Relaxed structures: In3Ag5O4

Hydrostatic pressure was applied to In3Ag5O4. The atoms and the lattice relaxed at each pressure.

In3Ag5O4 (C2/m), at 2 GPa, relaxed in PBE (VASP):
{"group": "C2/m", "cell": {"a": 11.474, "b": 7.644, "c": 6.226, "beta": 120.84}, "sites": [["Ag", "2a", 0, 0, 0], ["Ag", "2b", 0, 0.5, 0], ["Ag", "2c", 0, 0, 0.5], ["Ag", "4e", 0.25, 0.25, 0], ["In", "2d", 0, 0.5, 0.5], ["In", "4f", 0.25, 0.25, 0.5], ["O", "4i", 0.1362, 0, 0.3759], ["O", "4i", 0.1606, 0.5, 0.9322]]}

In3Ag5O4 (C2/m), at 4 GPa, relaxed in PBE (VASP):
{"group": "C2/m", "cell": {"a": 11.088, "b": 7.799, "c": 6.122, "beta": 121.74}, "sites": [["Ag", "2a", 0, 0, 0], ["Ag", "2b", 0, 0.5, 0], ["Ag", "2c", 0, 0, 0.5], ["Ag", "4e", 0.25, 0.25, 0], ["In", "2d", 0, 0.5, 0.5], ["In", "4f", 0.25, 0.25, 0.5], ["O", "4i", 0.1444, 0, 0.3844], ["O", "4i", 0.1688, 0.5, 0.9414]]}
